Crystal record: Ni6SiTe2 (I4mm)

Ni6SiTe2 was built from Ni6SiSe2 (I4mm) by replacing Se by Te.

VASP relaxed the cell in PBEsol, with PBE PAW potentials (Si, Ni, Te), a 450 eV cutoff, Gaussian smearing of 0.1 eV. A copy was also relaxed with the machine-learned potential PET-OMat-S.

Computing times, on virtual CPUs of a shared server
Method | k-points | One run
PBEsol (VASP) | 9×9×9 | 2.4 min on 2 CPUs
r2SCAN+rVV10 (VASP) | 9×9×9 | 4.2 min on 12 CPUs
PET-OMat-S | n/a | under 1 s on 1 CPU
One run is the wall time to compute the 9-atom cell from scratch, at fixed geometry with those k-points, plus any analysis of its bands, orbitals and charges, which differs between methods.

The density of states is a broadened average over interpolated bands, and can be 20% or more from the value at the Fermi level itself. The properties listed below are for a state with no moment on Ni.

The crystal is tetragonal (I4mm). Its primitive cell in extended XYZ format, in Å:
9
Lattice="0 -3.6577 0 -3.6577 0 0 1.8289 -1.8289 -9.2834" pbc="T T T"
Si 0 -3.658 -0.017
Ni 0 -3.658 -9.279
Ni -1.829 -3.658 -7.695
Ni 0 -1.829 -7.695
Ni 0 -1.829 -1.589
Ni -1.829 -3.658 -1.589
Ni 0 -3.658 -3.536
Te 0 -3.658 -6.022
Te -1.829 -1.829 -3.394

Property | Method and value
Formation energy (eV/atom) | PBEsol gives −0.328, PET-OMat-S gives −0.281
Volume per atom (Å³) | PBEsol gives 13.80, PET-OMat-S gives 14.37
Bulk modulus (GPa) | PET-OMat-S gives 117
Density of states at E_F (states/eV per atom) | PBEsol gives 0.58

It has no band gap in PBEsol, and the states at the Fermi level are mainly Ni d.

At 0 K, PET-OMat-S finds a vibration that is very soft or unstable.